Relaxed structures: TiWNiCu

In TiWNiCu, one Cu atom in 8 was replaced by Fe or Pt. All runs used one cell of 32 atoms, in which the atoms and the lattice relaxed.

TiWNiCu (P4mm), spin-polarized, relaxed in r2SCAN:
{"group": "P4mm", "cell": {"a": 2.671, "c": 7.554}, "sites": [["Cu", "1b", 0.5, 0.5, 0.2494], ["Ni", "1b", 0.5, 0.5, 0.7507], ["Ti", "1a", 0, 0, 0.5068], ["W", "1a", 0, 0, 0.9932]]}

Fe substituting for Cu in TiWNiCu (P4mm), 1 in 8, spin-polarized, relaxed in r2SCAN:
{"group": "I4mm", "cell": {"a": 7.552, "c": 15.08}, "sites": [["Cu", "2a", 0, 0, 0.8749], ["Cu", "4b", 0, 0.5, 0.3748], ["Cu", "8c", 0.2474, 0.2474, 0.875], ["Fe", "2a", 0, 0, 0.3789], ["Ni", "2a", 0, 0, 0.1249], ["Ni", "2a", 0, 0, 0.6242], ["Ni", "4b", 0, 0.5, 0.1244], ["Ni", "8c", 0.2494, 0.2494, 0.125], ["Ti", "8d", 0, 0.2478, 0.249], ["Ti", "8d", 0, 0.251, 0.7451], ["W", "8d", 0, 0.2488, 0.5019], ["W", "8d", 0, 0.25, 0.0037]]}

Fe substituting for Cu in TiWNiCu (P4mm), 1 in 8, spin-polarized, relaxed in PBEsol:
{"group": "I4mm", "cell": {"a": 7.486, "c": 15.01}, "sites": [["Cu", "2a", 0, 0, 0.8741], ["Cu", "4b", 0, 0.5, 0.3745], ["Cu", "8c", 0.248, 0.248, 0.8749], ["Fe", "2a", 0, 0, 0.377], ["Ni", "2a", 0, 0, 0.1253], ["Ni", "2a", 0, 0, 0.6236], ["Ni", "4b", 0, 0.5, 0.125], ["Ni", "8c", 0.2498, 0.2498, 0.1251], ["Ti", "8d", 0, 0.2457, 0.2501], ["Ti", "8d", 0, 0.2505, 0.7451], ["W", "8d", 0, 0.2481, 0.5009], ["W", "8d", 0, 0.2502, 0.0041]]}

Pt substituting for Cu in TiWNiCu (P4mm), 1 in 8, spin-polarized, relaxed in r2SCAN:
{"group": "I4mm", "cell": {"a": 7.559, "c": 15.203}, "sites": [["Cu", "2a", 0, 0, 0.8751], ["Cu", "4b", 0, 0.5, 0.3751], ["Cu", "8c", 0.2495, 0.2495, 0.8761], ["Ni", "2a", 0, 0, 0.1235], ["Ni", "2a", 0, 0, 0.6233], ["Ni", "4b", 0, 0.5, 0.1246], ["Ni", "8c", 0.25, 0.25, 0.125], ["Pt", "2a", 0, 0, 0.3718], ["Ti", "8d", 0, 0.2487, 0.7463], ["Ti", "8d", 0, 0.2518, 0.2455], ["W", "8d", 0, 0.2502, 0.004], ["W", "8d", 0, 0.2518, 0.5048]]}

Pt substituting for Cu in TiWNiCu (P4mm), 1 in 8, spin-polarized, relaxed in PBEsol:
{"group": "I4mm", "cell": {"a": 7.495, "c": 15.168}, "sites": [["Cu", "2a", 0, 0, 0.8751], ["Cu", "4b", 0, 0.5, 0.3751], ["Cu", "8c", 0.2489, 0.2489, 0.8758], ["Ni", "2a", 0, 0, 0.124], ["Ni", "2a", 0, 0, 0.6233], ["Ni", "4b", 0, 0.5, 0.1248], ["Ni", "8c", 0.2498, 0.2498, 0.625], ["Pt", "2a", 0, 0, 0.3715], ["Ti", "8d", 0, 0.2481, 0.7464], ["Ti", "8d", 0, 0.2521, 0.2453], ["W", "8d", 0, 0.2501, 0.0043], ["W", "8d", 0, 0.2518, 0.5048]]}
